Relaxed structures from a DFT study of interstitial Al in Cu2O (Pn-3m)

They can include metastable forms and reference structures, such as a clean host or a free molecule. Learned potentials proposed many of the starting structures, and made any amorphous part.

A periodic cell (AlCu36O18, charge +3), relaxed in HSE06:
55
Lattice="0 -4.2466 -8.4931 -8.4931 0 4.2466 -4.2466 8.4931 0" pbc="T T T"
O -3.244 0.913 -7.419
Cu -4.24 -2.183 -6.516
Cu -2.132 -0.166 -6.363
Cu -4.5 1.891 -6.432
Cu -6.443 4.191 -6.4
O -5.237 -1.017 -5.479
O -9.691 3.098 -5.366
O -5.431 3.069 -5.328
O -1.165 -1.286 -5.224
Cu -4.103 0.131 -4.541
Cu -6.284 -2.016 -4.353
Cu -8.571 4.195 -4.369
Cu -10.7 1.99 -4.27
Cu -4.349 4.118 -4.253
Cu -6.481 2.062 -4.164
Cu -8.125 -4.054 -4.137
Cu -2.428 -2.164 -4.112
Cu -8.486 -0.04 -4.143
O -2.998 1.081 -3.323
O -7.505 1.037 -2.999
O -7.936 5.366 -2.99
O -6.902 -3.104 -2.923
Cu -3.906 -0.683 -2.329
Cu -4.199 2.076 -2.268
Cu -1.742 0.235 -2.188
Cu -11.24 3.342 -2.206
Cu -6.555 4.3 -2.154
Cu -8.539 2.313 -2.109
Al -9.502 5.368 -2.085
Cu -4.247 6.377 -2.055
Cu -8.367 -2.222 -1.975
Cu -6.447 -0.173 -2.04
O -5.34 3.172 -1.285
O -5.326 -1.54 -1.182
O -9.521 3.736 -1.231
O -5.028 7.686 -0.994
Cu -6.37 2.111 -0.177
Cu -8.534 -0.112 -0.058
Cu -4.285 4.169 -0.121
Cu -6.21 6.597 -0.062
Cu -4.36 -0.29 0.042
Cu -2.087 2.037 -0.03
Cu -10.457 2.409 -0.017
Cu -8.342 4.296 0.143
Cu -10.745 6.312 0.205
O -3.235 0.933 0.929
O -7.434 1.056 0.903
O -7.283 5.519 1.016
O -11.825 5.144 1.155
Cu -6.411 -0.037 1.997
Cu -8.395 2.168 2.037
Cu -6.341 4.296 2.009
Cu -8.51 6.384 2.092
Cu -10.626 4.149 2.175
O -9.463 3.132 3.204

A periodic cell (AlCu36O18, charge +3), relaxed in DD-RSH-CAM:
55
Lattice="0 -4.2466 -8.4931 -8.4931 0 4.2466 -4.2466 8.4931 0" pbc="T T T"
O -3.251 0.946 -7.397
Cu -4.22 -2.166 -6.517
Cu -2.125 -0.148 -6.367
Cu -4.512 1.89 -6.405
Cu -6.453 4.196 -6.407
O -5.178 -0.976 -5.47
O -9.718 3.094 -5.369
O -1.145 -1.286 -5.255
O -5.441 3.087 -5.319
Cu -4.079 0.145 -4.472
Cu -6.235 -1.989 -4.369
Cu -8.578 4.193 -4.389
Cu -8.119 -4.033 -4.214
Cu -2.401 -2.211 -4.163
Cu -10.722 2.031 -4.234
Cu -6.475 2.063 -4.155
Cu -4.395 4.127 -4.213
Cu -8.474 -0.043 -4.146
O -2.98 1.126 -3.313
O -3.349 5.121 -3.068
O -6.869 -3.099 -2.965
O -7.483 1.019 -3.002
O -7.952 5.362 -2.99
Cu -3.78 -0.92 -2.344
Cu -1.776 0.248 -2.19
Cu -4.194 2.08 -2.235
Cu -6.408 -0.192 -2.054
Cu -8.53 2.303 -2.126
Cu -11.414 3.494 -2.115
Cu -6.561 4.296 -2.132
Al -9.513 5.343 -2.096
Cu -4.27 6.37 -2.065
Cu -8.344 -2.211 -2.017
O -5.344 3.167 -1.253
O -9.53 3.735 -1.261
O -5.337 -1.588 -1.186
O -5.067 7.681 -1.027
Cu -6.369 2.096 -0.169
Cu -8.535 -0.11 -0.076
Cu -4.283 4.173 -0.095
Cu -6.228 6.601 -0.06
Cu -4.354 -0.298 0
Cu -2.086 2.038 -0.024
Cu -10.442 2.42 -0.047
Cu -8.358 4.358 0.119
Cu -10.749 6.249 0.197
O -3.244 0.931 0.922
O -7.441 1.049 0.901
O -7.283 5.526 1.041
Cu -6.429 -0.041 1.997
Cu -8.383 2.164 2.048
Cu -6.325 4.306 2.026
Cu -8.521 6.382 2.109
Cu -10.63 4.144 2.197
O -9.453 3.127 3.209

A periodic cell (AlCu36O18, charge +2, net moment 1 μB), relaxed in DD-RSH-CAM:
55
Lattice="0 -4.2466 -8.4931 -8.4931 0 4.2466 -4.2466 8.4931 0" pbc="T T T"
O -3.227 0.819 -7.282
Cu -6.291 4.179 -6.459
Cu -2.012 -0.213 -6.41
Cu -6.38 0.131 -6.346
Cu -4.187 2.033 -6.32
Cu -4.316 -2.352 -6.247
O -0.816 -1.266 -5.527
O -5.235 -0.989 -5.461
O -5.191 3.21 -5.354
O -10.056 3.161 -5.303
Al -9.867 4.625 -4.36
Cu -4.218 0.025 -4.315
Cu -6.305 2.181 -4.304
Cu -7.549 4.353 -4.294
Cu -1.826 -2.022 -4.197
Cu -6.625 -1.466 -4.207
Cu -8.568 0.091 -4.229
Cu -10.849 1.89 -4.224
Cu -4.142 4.234 -4.244
O -7.084 -3.401 -3.437
O -7.482 1.224 -3.262
O -3.165 1.039 -3.211
O -7.076 5.658 -2.901
Cu -8.218 -2.304 -2.353
Cu -6.455 0.11 -2.192
Cu -8.464 2.299 -2.153
Cu -4.244 -2.027 -2.111
Cu -2.149 -0.018 -2.112
Cu -4.235 2.063 -2.147
Cu -4.271 6.322 -2.095
Cu -6.214 4.345 -1.991
Cu -10.593 4.199 -1.888
O -5.467 -1.053 -1.156
O -5.289 3.081 -1.057
O -5.368 7.377 -1.064
O -9.409 3.201 -0.882
Cu -8.501 -0.013 -0.199
Cu -4.356 -0.052 -0.055
Cu -6.444 2.096 -0.057
Cu -2.168 2.012 0.044
Cu -10.665 6.353 -0.024
Cu -4.289 8.436 -0.025
Cu -10.554 2.136 0.073
Cu -4.263 4.077 0.076
Cu -6.45 6.433 0.078
Cu -8.477 4.367 0.19
O -7.644 1.155 0.931
O -3.259 0.928 1.079
O -11.637 5.294 1.115
O -7.511 5.51 1.26
Cu -6.716 -0.122 1.855
Cu -8.575 2.161 2.145
Cu -10.632 4.206 2.208
Cu -8.675 6.514 2.284
O -9.591 3.154 3.305
